Relaxed structures: CoPt3Ni3

Films of CoPt3Ni3 with (010) faces were cut to different thicknesses. Each has the bulk's composition, and bare surfaces. Indices refer to the conventional cell of the ordered crystal (Imm2). The in-plane lattice was held at the bulk's, and all atoms relaxed.

The (010) surface of CoPt3Ni3 (Imm2), 3.6 Å film, spin-polarized, relaxed in PBEsol:
14
Lattice="18.5943 0 0 0 2.649 0 0 0 14.7907" pbc="T T F"
Ni 6.32 1.324 6.1
Ni 9.765 1.324 6.192
Pt 3.751 1.324 6.277
Co 12.023 1.324 6.648
Ni 1.257 1.324 6.816
Pt 14.639 1.324 6.796
Pt 8.028 0 7.369
Pt 17.325 1.324 7.422
Pt 5.342 0 7.995
Ni 10.554 0 7.975
Co 2.726 0 8.143
Pt 13.048 0 8.514
Ni 0.468 0 8.599
Ni 15.617 0 8.691

The (010) surface of CoPt3Ni3 (Imm2), 3.6 Å film, spin-polarized, relaxed in r2SCAN:
14
Lattice="18.7344 0 0 0 2.6631 0 0 0 14.7907" pbc="T T F"
Ni 6.312 1.332 6.1
Ni 9.829 1.332 6.11
Pt 3.749 1.332 6.372
Co 12.169 1.332 6.495
Pt 14.782 1.332 6.719
Ni 1.267 1.332 6.922
Pt 8.095 0 7.283
Pt 17.462 1.332 7.508
Ni 10.634 0 7.869
Pt 5.415 0 8.071
Co 2.801 0 8.296
Pt 13.116 0 8.418
Ni 0.462 0 8.681
Ni 15.679 0 8.691

The (010) surface of CoPt3Ni3 (Imm2), 5.4 Å film, spin-polarized, relaxed in PBEsol:
21
Lattice="18.5943 0 0 0 2.649 0 0 0 16.5815" pbc="T T F"
Pt 14.654 1.324 6.424
Pt 3.783 1.324 6.463
Ni 9.497 1.324 6.63
Co 11.864 1.324 6.598
Pt 17.33 1.324 6.558
Ni 1.28 1.324 6.676
Ni 6.663 1.324 6.664
Ni 0.05 0 8.291
Co 2.509 0 8.291
Pt 5.265 0 8.291
Pt 8.118 0 8.291
Ni 10.704 0 8.291
Pt 13.216 0 8.291
Ni 15.938 0 8.291
Ni 1.28 1.324 9.906
Ni 6.663 1.324 9.917
Ni 9.497 1.324 9.952
Co 11.864 1.324 9.983
Pt 17.33 1.324 10.023
Pt 3.783 1.324 10.118
Pt 14.654 1.324 10.157

The (010) surface of CoPt3Ni3 (Imm2), 5.4 Å film, spin-polarized, relaxed in r2SCAN:
21
Lattice="18.7344 0 0 0 2.6631 0 0 0 16.5815" pbc="T T F"
Pt 3.636 1.332 6.408
Pt 14.77 1.332 6.371
Co 12.083 1.332 6.521
Pt 17.437 1.332 6.528
Ni 1.188 1.332 6.628
Ni 9.705 1.332 6.59
Ni 6.735 1.332 6.86
Co 2.451 0 8.291
Pt 5.151 0 8.291
Pt 8.352 0 8.291
Ni 10.862 0 8.291
Pt 13.375 0 8.291
Ni 16.051 0 8.291
Ni 18.728 0 8.291
Ni 6.735 1.332 9.721
Ni 1.188 1.332 9.953
Ni 9.705 1.332 9.991
Co 12.083 1.332 10.06
Pt 17.437 1.332 10.053
Pt 3.636 1.332 10.173
Pt 14.77 1.332 10.211

The (010) surface of CoPt3Ni3 (Imm2), 7.2 Å film, spin-polarized, relaxed in PBEsol:
28
Lattice="18.5943 0 0 0 2.649 0 0 0 18.3722" pbc="T T F"
Pt 3.653 1.324 6.295
Ni 6.983 1.324 6.452
Ni 1.167 1.324 6.58
Pt 14.575 1.324 6.613
Ni 9.563 1.324 6.675
Pt 17.226 1.324 6.678
Co 11.901 1.324 6.777
Pt 5.376 0 7.898
Co 2.486 0 8.124
Ni 0.073 0 8.281
Pt 8.116 0 8.274
Ni 10.677 0 8.424
Pt 13.188 0 8.518
Ni 15.877 0 8.461
Ni 1.38 1.324 9.948
Pt 3.891 1.324 9.854
Ni 6.58 1.324 9.911
Ni 9.371 1.324 10.091
Pt 17.414 1.324 10.098
Co 11.783 1.324 10.248
Pt 14.673 1.324 10.474
Co 2.604 0 11.595
Ni 0.266 0 11.697
Pt 7.929 0 11.694
Pt 5.278 0 11.76
Ni 10.464 0 11.792
Ni 16.28 0 11.92
Pt 12.95 0 12.078

The (010) surface of CoPt3Ni3 (Imm2), 7.2 Å film, spin-polarized, relaxed in r2SCAN:
28
Lattice="18.7344 0 0 0 2.6631 0 0 0 18.3722" pbc="T T F"
Pt 3.637 1.332 6.241
Ni 7.019 1.332 6.413
Ni 1.18 1.332 6.548
Ni 9.639 1.332 6.632
Pt 14.725 1.332 6.609
Co 12.025 1.332 6.699
Pt 17.396 1.332 6.674
Pt 5.4 0 7.847
Co 2.514 0 8.121
Pt 8.176 0 8.243
Ni 0.077 0 8.278
Ni 10.728 0 8.405
Pt 13.279 0 8.512
Ni 15.977 0 8.461
Pt 3.912 1.332 9.86
Ni 6.61 1.332 9.911
Ni 1.36 1.332 9.967
Ni 9.444 1.332 10.094
Pt 17.543 1.332 10.129
Co 11.882 1.332 10.251
Pt 14.768 1.332 10.525
Ni 0.272 0 11.74
Co 2.658 0 11.673
Pt 8.029 0 11.698
Pt 5.358 0 11.763
Ni 10.547 0 11.825
Ni 16.386 0 11.959
Pt 13.005 0 12.131

The (010) surface of CoPt3Ni3 (Imm2), 9.0 Å film, spin-polarized, relaxed in PBEsol:
35
Lattice="18.5943 0 0 0 2.649 0 0 0 20.1629" pbc="T T F"
Pt 3.744 1.324 6.43
Pt 14.717 1.324 6.427
Ni 6.828 1.324 6.616
Co 11.708 1.324 6.59
Pt 17.37 1.324 6.592
Ni 1.276 1.324 6.671
Ni 9.389 1.324 6.696
Pt 5.321 0 8.157
Pt 13.151 0 8.181
Ni 0.108 0 8.325
Co 2.532 0 8.279
Ni 10.654 0 8.347
Ni 15.972 0 8.284
Pt 8.067 0 8.399
Ni 1.333 1.324 10.081
Pt 3.849 1.324 10.081
Ni 6.552 1.324 10.081
Ni 9.484 1.324 10.081
Co 11.917 1.324 10.081
Pt 14.638 1.324 10.081
Pt 17.356 1.324 10.081
Ni 0.108 0 11.838
Pt 8.067 0 11.764
Ni 10.654 0 11.816
Co 2.532 0 11.884
Ni 15.972 0 11.879
Pt 5.321 0 12.006
Pt 13.151 0 11.982
Ni 1.276 1.324 13.491
Ni 6.828 1.324 13.547
Ni 9.389 1.324 13.467
Co 11.708 1.324 13.573
Pt 17.37 1.324 13.571
Pt 3.744 1.324 13.733
Pt 14.717 1.324 13.736

The (010) surface of CoPt3Ni3 (Imm2), 9.0 Å film, spin-polarized, relaxed in r2SCAN:
35
Lattice="18.7344 0 0 0 2.6631 0 0 0 20.1629" pbc="T T F"
Pt 3.723 1.332 6.388
Pt 14.811 1.332 6.406
Co 11.828 1.332 6.503
Ni 1.273 1.332 6.625
Ni 6.919 1.332 6.606
Pt 17.49 1.332 6.566
Ni 9.464 1.332 6.677
Pt 5.362 0 8.109
Pt 13.235 0 8.171
Ni 0.113 0 8.285
Co 2.548 0 8.265
Ni 10.715 0 8.34
Ni 16.109 0 8.273
Pt 8.146 0 8.415
Ni 1.31 1.332 10.081
Pt 3.867 1.332 10.081
Ni 6.565 1.332 10.081
Ni 9.601 1.332 10.081
Co 12.023 1.332 10.081
Pt 14.77 1.332 10.081
Pt 17.514 1.332 10.081
Pt 8.146 0 11.747
Ni 10.715 0 11.823
Ni 0.113 0 11.877
Co 2.548 0 11.898
Ni 16.109 0 11.89
Pt 13.235 0 11.992
Pt 5.362 0 12.054
Ni 1.273 1.332 13.537
Ni 9.464 1.332 13.486
Ni 6.919 1.332 13.557
Pt 17.49 1.332 13.597
Co 11.828 1.332 13.66
Pt 3.723 1.332 13.775
Pt 14.811 1.332 13.757
